Monoclinic MgZnHfSe4 from first principles

MgZnHfSe4 was derived from MgZnSnO4 (C2/m; itself made from Mg2SiO4 by substitution) by replacing O by Se, then replacing Sn by Hf.

We optimised the atoms and lattice with plane-wave PBE in GPAW, keeping the symmetry. We then ran LDA (VASP) on the result. For comparison we relaxed it with the machine-learned potential SevenNet-0.

Computing times, on virtual CPUs of a shared server
Method | k-points | One run
PBE (GPAW) | 5×5×5 | 5.1 min on 8 CPUs
LDA (VASP) | 5×5×5 | not given
SevenNet-0 | n/a | under 1 s on 1 CPU
One run is the wall time to compute the 14-atom cell from scratch, at fixed geometry with those k-points, plus any analysis of its bands, orbitals and charges, which differs between methods.

A machine-learned potential finds that this structure, once disturbed, distorts and gains at least 18 meV per atom.

data_MgZnHfSe4
_symmetry_space_group_name_H-M 'C2/m'
_symmetry_Int_Tables_number 12
_cell_length_a 13.026
_cell_length_b 7.723
_cell_length_c 6.782
_cell_angle_alpha 90
_cell_angle_beta 96.88
_cell_angle_gamma 90
loop_
_atom_site_label
_atom_site_fract_x
_atom_site_fract_y
_atom_site_fract_z
Se1 0.6414 0 0.319
Se2 0.13 0 0.2952
Se3 0.3712 0.2523 0.1836
Mg1 0.25 0.25 0.5
Zn1 0 0 0
Zn2 0 0.5 0.5
Hf1 0.2513 0 0.0141

Mg has 6 Se at 2.61 to 2.81 Å.

Property | Method and value
Band gap (eV) | PBE gives 1.02, LDA gives 0.90
Formation energy (eV/atom) | PBE gives −0.980, SevenNet-0 gives −1.004
Volume per atom (Å³) | PBE gives 24.19, SevenNet-0 gives 24.22
Bulk modulus (GPa) | SevenNet-0 gives 34
Harmonic-mean hole mass (m_e) | LDA gives 0.34

In PBE the gap is indirect; the valence edge is mainly Se p; the conduction edge is mainly Hf d.

At 0 K, SevenNet-0 finds it unstable, with imaginary vibration at the zone centre (down to 84i cm⁻¹).